Relaxed structures: Ga4BNP4

Films of Ga4BNP4 with (010) faces were cut to different thicknesses. Each has the bulk's composition, and bare surfaces. Indices refer to the conventional cell of the ordered crystal (Cm). The in-plane lattice was held at the bulk's, and all atoms relaxed.

Ga4BNP4 (Cm), relaxed in r2SCAN+D3(BJ)-ATM:
{"group": "Cm", "cell": {"a": 11.675, "b": 3.595, "c": 8.848, "beta": 118.75}, "sites": [["B", "2a", 0.1682, 0, 0.7913], ["Ga", "2a", 0.1125, 0.5, 0.4116], ["Ga", "2a", 0.3012, 0.5, 0.1899], ["Ga", "2a", 0.4309, 0, 0.6421], ["Ga", "2a", 0.4893, 0.5, 0.9586], ["N", "2a", 0.0248, 0, 0.7564], ["P", "2a", 0.0888, 0.5, 0.135], ["P", "2a", 0.2117, 0, 0.5914], ["P", "2a", 0.2707, 0.5, 0.9102], ["P", "2a", 0.402, 0, 0.3635]]}

The (010) surface of Ga4BNP4 (Cm), 3.6 Å film, relaxed in HSE06:
20
Lattice="10.7847 -0.0097 0 -2.6911 8.4668 0 0 0 14.7973" pbc="T T F"
P 8.101 4.49 5.816
P -1.068 8.073 5.762
P 2.526 3.149 6.545
Ga -1.02 5.916 6.596
P 7.148 0.783 6.687
Ga 8.711 2.521 6.834
Ga 10.661 0.327 7.051
Ga 2.905 0.957 7.13
N -0.261 2.237 7.219
B 0.736 3.252 7.263
B 4.782 7.481 7.534
N 3.786 6.466 7.578
Ga 3.923 4.566 7.747
Ga 6.952 5.185 7.667
Ga 1.974 6.759 7.963
P 0.41 5.022 8.11
Ga 5.718 1.678 8.201
P 6.572 7.378 8.253
P 4.054 0.262 8.982
P 5.67 3.835 9.036

The (010) surface of Ga4BNP4 (Cm), 3.6 Å film, relaxed in PBEsol:
20
Lattice="10.735 0.0002 0 -2.671 8.4385 0 0 0 14.7973" pbc="T T F"
P 8.081 4.486 5.789
P -1.043 8.045 5.781
P 2.517 3.139 6.54
Ga -1.017 5.896 6.634
P 7.119 0.782 6.656
Ga 8.658 2.525 6.843
Ga 10.609 0.334 7.056
Ga 2.893 0.957 7.162
N -0.263 2.234 7.24
B 0.738 3.247 7.278
B 4.77 7.467 7.519
Ga 6.925 5.176 7.635
N 3.769 6.453 7.558
Ga 3.906 4.553 7.741
Ga 1.955 6.745 7.955
P 0.416 5.001 8.141
Ga 5.686 1.677 8.164
P 6.549 7.359 8.257
P 4.049 0.266 9.008
P 5.66 3.826 9.017

The (010) surface of Ga4BNP4 (Cm), 3.6 Å film, relaxed in r2SCAN:
20
Lattice="10.7667 0.0047 0 -2.6754 8.4623 0 0 0 14.7973" pbc="T T F"
P 8.103 4.502 5.816
P -1.052 8.068 5.781
P 2.527 3.148 6.553
Ga -1.015 5.915 6.615
P 7.136 0.799 6.676
Ga 8.694 2.531 6.833
Ga 10.645 0.341 7.059
Ga 2.903 0.959 7.14
N -0.261 2.237 7.233
B 0.738 3.254 7.274
B 4.783 7.488 7.523
N 3.785 6.471 7.565
Ga 3.924 4.57 7.738
Ga 6.948 5.193 7.657
Ga 1.973 6.76 7.964
P 0.415 5.027 8.122
Ga 5.706 1.687 8.182
P 6.573 7.381 8.245
P 4.058 0.269 8.982
P 5.669 3.839 9.016

The (010) surface of Ga4BNP4 (Cm), 3.6 Å film, relaxed in r2SCAN+D3(BJ)-ATM:
20
Lattice="10.7336 0.0039 0 -2.6677 8.4372 0 0 0 14.7973" pbc="T T F"
P 8.07 4.49 5.811
P -1.045 8.043 5.773
P 2.523 3.142 6.543
Ga -1.012 5.896 6.612
P 7.108 0.793 6.668
Ga 8.663 2.523 6.829
Ga 10.616 0.336 7.057
Ga 2.897 0.957 7.135
N -0.261 2.23 7.231
B 0.737 3.246 7.273
B 4.77 7.467 7.524
N 3.772 6.451 7.566
Ga 3.915 4.553 7.74
Ga 6.93 5.178 7.662
Ga 1.963 6.739 7.968
P 0.407 5.01 8.13
Ga 5.688 1.679 8.185
P 6.556 7.363 8.254
P 4.037 0.269 8.986
P 5.656 3.826 9.025

The (010) surface of Ga4BNP4 (Cm), 5.4 Å film, relaxed in HSE06:
30
Lattice="10.7847 -0.0097 0 -2.6911 8.4668 0 0 0 16.5947" pbc="T T F"
P 8.263 4.428 6.134
P -1.694 8.128 6.128
P 7.383 0.808 6.269
P 1.904 3.248 6.458
Ga 2.68 1.082 6.676
Ga -0.966 6.005 6.68
Ga 9.078 2.367 6.833
Ga 3.786 4.594 6.821
N 3.767 6.488 6.793
B 4.821 7.423 6.956
Ga 0.06 0.234 8.297
P 4.24 0.401 8.297
Ga 6.285 1.506 8.297
N -0.332 2.247 8.297
B 0.886 3.251 8.297
P 5.426 3.722 8.297
Ga 7.322 5.028 8.297
P 0.592 5.276 8.297
Ga 2.488 6.748 8.297
P 6.285 7.198 8.297
B 4.821 7.423 9.638
Ga 9.078 2.367 9.762
Ga 3.786 4.594 9.774
N 3.767 6.488 9.802
Ga 2.68 1.082 9.919
Ga -0.966 6.005 9.915
P 1.904 3.248 10.136
P 7.383 0.808 10.325
P 8.263 4.428 10.46
P -1.694 8.128 10.467

The (010) surface of Ga4BNP4 (Cm), 5.4 Å film, relaxed in PBEsol:
30
Lattice="10.735 0.0002 0 -2.671 8.4385 0 0 0 16.5947" pbc="T T F"
P 8.211 4.424 6.13
P -1.7 8.108 6.13
P 7.357 0.807 6.255
P 1.877 3.246 6.46
Ga 2.661 1.082 6.692
Ga -0.968 5.991 6.697
Ga 9.037 2.369 6.835
Ga 3.764 4.571 6.843
N 3.759 6.469 6.784
B 4.817 7.405 6.954
Ga 0.07 0.239 8.297
P 4.239 0.41 8.297
Ga 6.297 1.499 8.297
N -0.323 2.245 8.297
B 0.888 3.235 8.297
P 5.43 3.704 8.297
Ga 7.318 5.026 8.297
P 0.596 5.255 8.297
Ga 2.484 6.718 8.297
P 6.266 7.192 8.297
B 4.817 7.405 9.641
Ga 9.037 2.369 9.759
Ga 3.764 4.571 9.751
N 3.759 6.469 9.811
Ga 2.661 1.082 9.902
Ga -0.968 5.991 9.897
P 1.877 3.246 10.135
P 7.357 0.807 10.339
P 8.211 4.424 10.465
P -1.7 8.108 10.465

The (010) surface of Ga4BNP4 (Cm), 5.4 Å film, relaxed in r2SCAN:
30
Lattice="10.7667 0.0047 0 -2.6754 8.4623 0 0 0 16.5947" pbc="T T F"
P 8.255 4.442 6.136
P -1.68 8.13 6.133
P 7.37 0.82 6.268
P 1.914 3.247 6.449
Ga 2.679 1.083 6.678
Ga -0.963 6.007 6.681
Ga 9.06 2.38 6.83
Ga 3.787 4.594 6.824
N 3.767 6.489 6.791
B 4.823 7.427 6.95
Ga 0.061 0.232 8.297
P 4.238 0.405 8.297
Ga 6.277 1.514 8.297
N -0.329 2.248 8.297
B 0.887 3.254 8.297
P 5.432 3.728 8.297
Ga 7.32 5.039 8.297
P 0.589 5.284 8.297
Ga 2.485 6.742 8.297
P 6.286 7.204 8.297
B 4.823 7.427 9.645
Ga 9.06 2.38 9.765
Ga 3.787 4.594 9.77
N 3.767 6.489 9.804
Ga 2.679 1.083 9.917
Ga -0.963 6.007 9.914
P 1.914 3.247 10.145
P 7.37 0.82 10.327
P 8.255 4.442 10.459
P -1.68 8.13 10.461

The (010) surface of Ga4BNP4 (Cm), 5.4 Å film, relaxed in r2SCAN+D3(BJ)-ATM:
30
Lattice="10.7336 0.0039 0 -2.6677 8.4372 0 0 0 16.5947" pbc="T T F"
P 8.226 4.428 6.136
P -1.681 8.107 6.133
P 7.347 0.818 6.266
P 1.904 3.239 6.449
Ga 2.672 1.08 6.678
Ga -0.961 5.99 6.681
Ga 9.034 2.371 6.829
Ga 3.776 4.576 6.824
N 3.755 6.468 6.79
B 4.811 7.405 6.949
Ga 0.063 0.232 8.297
P 4.225 0.403 8.297
Ga 6.262 1.508 8.297
N -0.329 2.24 8.297
B 0.884 3.246 8.297
P 5.416 3.714 8.297
Ga 7.301 5.024 8.297
P 0.586 5.269 8.297
Ga 2.476 6.719 8.297
P 6.269 7.183 8.297
B 4.811 7.405 9.645
Ga 9.034 2.371 9.765
Ga 3.776 4.576 9.77
N 3.755 6.468 9.804
Ga 2.672 1.08 9.917
Ga -0.961 5.99 9.913
P 1.904 3.239 10.145
P 7.347 0.818 10.329
P 8.226 4.428 10.459
P -1.681 8.107 10.462

The (010) surface of Ga4BNP4 (Cm), 7.2 Å film, relaxed in HSE06:
40
Lattice="10.7847 -0.0097 0 -2.6911 8.4668 0 0 0 18.392" pbc="T T F"
P 8.297 4.457 6.102
P 7.419 0.795 6.225
P -1.728 8.083 6.157
P 1.866 3.204 6.448
Ga 2.635 1.046 6.741
Ga -0.945 5.993 6.794
Ga 9.025 2.398 6.92
Ga 3.684 4.612 6.873
N 3.749 6.508 6.916
B 4.787 7.47 7.079
Ga 6.159 1.587 8.053
Ga 7.176 5.152 8.09
P 5.342 3.78 8.214
Ga -0.005 0.236 8.251
P 4.23 0.356 8.278
N -0.37 2.251 8.323
B 0.878 3.199 8.266
P 0.62 5.236 8.343
Ga 2.511 6.716 8.388
P 6.167 7.268 8.452
P 2.12 3.039 9.94
P 7.358 0.998 10.049
Ga 9.249 2.477 10.004
Ga 4.042 4.464 10.141
P 8.277 4.585 10.114
N 3.676 6.48 10.069
B 4.925 7.428 10.126
P -1.396 8.018 10.178
Ga 3.129 0.924 10.302
Ga -0.579 5.825 10.339
B 0.74 3.241 11.313
Ga 10.422 0.374 11.519
N -0.298 2.28 11.476
Ga 2.287 6.636 11.472
Ga 5.793 1.755 11.598
Ga 6.682 5.275 11.651
P 5.913 7.433 11.944
P 5.01 3.845 12.235
P 0.681 5.034 12.167
P 4.25 0.228 12.29

The (010) surface of Ga4BNP4 (Cm), 7.2 Å film, relaxed in PBEsol:
40
Lattice="10.735 0.0002 0 -2.671 8.4385 0 0 0 18.392" pbc="T T F"
P 8.265 4.445 6.1
P 7.394 0.796 6.209
P -1.74 8.057 6.178
P 1.834 3.205 6.458
Ga 2.606 1.05 6.758
Ga -0.944 5.976 6.824
Ga 8.989 2.39 6.931
Ga 3.659 4.597 6.891
N 3.734 6.498 6.902
B 4.78 7.456 7.074
Ga 6.149 1.585 8.043
Ga 7.168 5.153 8.089
P 5.34 3.772 8.201
Ga 0.002 0.233 8.281
P 4.214 0.366 8.276
N -0.362 2.244 8.344
B 0.879 3.183 8.282
P 0.627 5.214 8.355
Ga 2.497 6.695 8.382
P 6.15 7.255 8.451
P 2.118 3.036 9.941
P 7.33 0.994 10.037
Ga 9.2 2.476 10.01
N 3.67 6.463 10.048
Ga 4.034 4.452 10.111
P 8.246 4.585 10.116
B 4.911 7.403 10.109
P -1.363 7.991 10.191
Ga 3.136 0.933 10.303
Ga -0.554 5.804 10.349
B 0.748 3.236 11.318
Ga 10.362 0.378 11.501
N -0.298 2.279 11.49
Ga 2.286 6.61 11.461
Ga 5.759 1.757 11.568
Ga 6.638 5.269 11.634
P 5.866 7.424 11.934
P 4.963 3.838 12.214
P 0.691 5.015 12.183
P 4.233 0.226 12.292

The (010) surface of Ga4BNP4 (Cm), 7.2 Å film, relaxed in r2SCAN:
40
Lattice="10.7667 0.0047 0 -2.6754 8.4623 0 0 0 18.392" pbc="T T F"
P 8.288 4.467 6.11
P 7.403 0.811 6.227
P -1.713 8.084 6.165
P 1.875 3.205 6.443
Ga 2.635 1.049 6.738
Ga -0.944 5.993 6.794
Ga 9.011 2.407 6.919
Ga 3.687 4.615 6.873
N 3.748 6.513 6.912
B 4.791 7.474 7.072
Ga 6.149 1.599 8.054
Ga 7.175 5.157 8.098
P 5.343 3.788 8.21
Ga -0.002 0.23 8.257
P 4.227 0.363 8.27
N -0.367 2.249 8.329
B 0.881 3.201 8.268
P 0.618 5.244 8.342
Ga 2.505 6.715 8.382
P 6.175 7.27 8.442
Ga 9.226 2.486 10.01
P 2.13 3.037 9.95
P 7.339 1.015 10.05
Ga 4.044 4.464 10.135
P 8.273 4.597 10.122
N 3.679 6.483 10.063
B 4.926 7.435 10.124
P -1.378 8.017 10.182
Ga 3.13 0.923 10.294
Ga -0.572 5.828 10.337
B 0.745 3.24 11.32
Ga 10.408 0.386 11.519
N -0.298 2.279 11.48
Ga 2.29 6.636 11.473
Ga 5.777 1.764 11.598
Ga 6.68 5.283 11.654
P 5.921 7.438 11.949
P 5.008 3.856 12.227
P 0.682 5.04 12.165
P 4.243 0.233 12.282

The (010) surface of Ga4BNP4 (Cm), 7.2 Å film, relaxed in r2SCAN+D3(BJ)-ATM:
40
Lattice="10.7336 0.0039 0 -2.6677 8.4372 0 0 0 18.392" pbc="T T F"
P 8.263 4.452 6.112
P 7.383 0.808 6.224
P -1.716 8.061 6.169
P 1.863 3.197 6.444
Ga 2.625 1.046 6.741
Ga -0.941 5.977 6.801
Ga 8.986 2.398 6.921
Ga 3.674 4.599 6.872
N 3.735 6.493 6.911
B 4.778 7.452 7.072
Ga 6.133 1.593 8.052
Ga 7.156 5.142 8.099
P 5.327 3.776 8.21
Ga -0.001 0.229 8.262
P 4.213 0.362 8.271
N -0.367 2.241 8.333
B 0.879 3.192 8.271
P 0.616 5.228 8.347
Ga 2.497 6.693 8.383
P 6.157 7.249 8.446
P 2.124 3.029 9.946
P 7.316 1.012 10.045
Ga 9.197 2.477 10.009
Ga 4.032 4.45 10.13
P 8.246 4.582 10.121
N 3.666 6.462 10.059
B 4.912 7.412 10.121
P -1.374 7.993 10.182
Ga 3.123 0.922 10.293
Ga -0.568 5.81 10.34
B 0.745 3.231 11.32
Ga 10.375 0.382 11.519
N -0.298 2.273 11.481
Ga 2.285 6.614 11.471
Ga 5.76 1.76 11.591
Ga 6.658 5.267 11.651
P 5.896 7.417 11.948
P 4.985 3.844 12.223
P 0.682 5.024 12.168
P 4.23 0.232 12.28
